Computed properties of CuTa3O8 (Pmmn)

CuTa3O8 was derived from NaTa3O8 (Pmmn; itself made from NaNb3O8 by substitution) by replacing Na by Cu.

VASP relaxed the cell in PBEsol, with PBE PAW potentials (O, Cu, Ta_pv), a 520 eV cutoff, Gaussian smearing of 0.02 eV. That geometry also served for the hybrid HSEsol (VASP). A copy was also relaxed with the machine-learned potential SevenNet-l3i5.

Computing times, on virtual CPUs of a shared server
Method | k-points | One run
PBEsol (VASP) | 5×2×2 | 4.7 min on 2 CPUs
HSEsol (VASP) | 3×1×1 | 5.6 min on 2 CPUs
SevenNet-l3i5 | n/a | 1.4 s on 1 CPU
One run is the wall time to compute the 24-atom cell from scratch, at fixed geometry with those k-points, plus any analysis of its bands, orbitals and charges, which differs between methods.

A machine-learned potential finds that this structure, once disturbed, distorts and gains at least 17 meV per atom.

Property | PBEsol | HSEsol | SevenNet-l3i5
Band gap (eV) | 0.39 | 1.78 | n/a
Formation energy (eV/atom) | −2.479 | n/a | −2.433
Volume per atom (Å³) | 12.99 | n/a | 13.71
Harmonic-mean electron mass (m_e) | 1.386 | n/a | n/a

In PBEsol the gap is direct; the valence edge is mainly Cu d; the conduction edge is mainly Ta d.

At 0 K, SevenNet-l3i5 finds it unstable, with imaginary vibration at the zone centre (down to 114i cm⁻¹).

The crystal is orthorhombic (Pmmn). Its primitive cell in POSCAR format:
CuTa3O8
1.0
0 3.7509 0
8.5901 0 0
0 0 -9.6748
O Cu Ta
16 2 6
Direct
0.5 0.6515 0.1029
0 0.161 0.5978
0.5 0.3388 0.7091
0 0.839 0.5978
0 0.5 0.5864
0 0.5 0.8659
0.5 0.661 0.4022
0.5 0.3485 0.1029
0.5 0.339 0.4022
0.5 0 0.1341
0.5 0 0.4136
0 0.1515 0.8971
0.5 0.6612 0.7091
0 0.8388 0.2909
0 0.8485 0.8971
0 0.1612 0.2909
0.5 0 0.9263
0 0.5 0.0737
0 0 0.4739
0.5 0.5 0.5261
0.5 0.7993 0.2336
0 0.2993 0.7664
0 0.7007 0.7664
0.5 0.2007 0.2336